Relaxed structures: W2Re2S4TeSe3

Hydrostatic pressure was applied to W2Re2S4TeSe3. The atoms and the lattice relaxed at each pressure.

W2Re2S4TeSe3 (Pm), at 0.5 GPa, relaxed in PBE+D3(BJ) (VASP):
{"group": "Pm", "cell": {"a": 5.603, "b": 3.21, "c": 12.529, "beta": 90.33}, "sites": [["Re", "1a", 0.1424, 0, 0.7379], ["Re", "1a", 0.8388, 0, 0.258], ["S", "1a", 0.1619, 0, 0.3821], ["S", "1a", 0.8341, 0, 0.6086], ["S", "1b", 0.6599, 0.5, 0.1384], ["S", "1b", 0.6633, 0.5, 0.3774], ["Se", "1a", 0.1585, 0, 0.1181], ["Se", "1a", 0.8382, 0, 0.8841], ["Se", "1b", 0.3395, 0.5, 0.6115], ["Te", "1b", 0.3454, 0.5, 0.8882], ["W", "1b", 0.3172, 0.5, 0.2582], ["W", "1b", 0.7009, 0.5, 0.7376]]}

W2Re2S4TeSe3 (Pm), at 1 GPa, relaxed in PBE+D3(BJ) (VASP):
{"group": "Pm", "cell": {"a": 5.591, "b": 3.205, "c": 12.464, "beta": 90.33}, "sites": [["Re", "1a", 0.1426, 0, 0.7378], ["Re", "1a", 0.8386, 0, 0.2581], ["S", "1a", 0.162, 0, 0.3829], ["S", "1a", 0.834, 0, 0.6078], ["S", "1b", 0.66, 0.5, 0.1375], ["S", "1b", 0.6634, 0.5, 0.3782], ["Se", "1a", 0.1587, 0, 0.1174], ["Se", "1a", 0.8379, 0, 0.8848], ["Se", "1b", 0.3394, 0.5, 0.6106], ["Te", "1b", 0.3454, 0.5, 0.8891], ["W", "1b", 0.3176, 0.5, 0.2583], ["W", "1b", 0.7005, 0.5, 0.7375]]}

W2Re2S4TeSe3 (Pm), at 1.5 GPa, relaxed in PBE+D3(BJ) (VASP):
{"group": "Pm", "cell": {"a": 5.58, "b": 3.198, "c": 12.412, "beta": 90.34}, "sites": [["Re", "1a", 0.1433, 0, 0.7377], ["Re", "1a", 0.8388, 0, 0.2581], ["S", "1a", 0.162, 0, 0.3837], ["S", "1a", 0.8342, 0, 0.6072], ["S", "1b", 0.6598, 0.5, 0.1368], ["S", "1b", 0.6632, 0.5, 0.379], ["Se", "1a", 0.1586, 0, 0.1167], ["Se", "1a", 0.838, 0, 0.8854], ["Se", "1b", 0.3393, 0.5, 0.6097], ["Te", "1b", 0.3456, 0.5, 0.89], ["W", "1b", 0.3173, 0.5, 0.2584], ["W", "1b", 0.6999, 0.5, 0.7374]]}

W2Re2S4TeSe3 (Pm), at 2 GPa, relaxed in PBE+D3(BJ) (VASP):
{"group": "Pm", "cell": {"a": 5.569, "b": 3.192, "c": 12.365, "beta": 90.34}, "sites": [["Re", "1a", 0.144, 0, 0.7376], ["Re", "1a", 0.8389, 0, 0.2582], ["S", "1a", 0.162, 0, 0.3844], ["S", "1a", 0.8343, 0, 0.6067], ["S", "1b", 0.6596, 0.5, 0.1361], ["S", "1b", 0.6631, 0.5, 0.3797], ["Se", "1a", 0.1585, 0, 0.1161], ["Se", "1a", 0.838, 0, 0.8858], ["Se", "1b", 0.3393, 0.5, 0.6088], ["Te", "1b", 0.3457, 0.5, 0.8908], ["W", "1b", 0.3172, 0.5, 0.2584], ["W", "1b", 0.6994, 0.5, 0.7373]]}
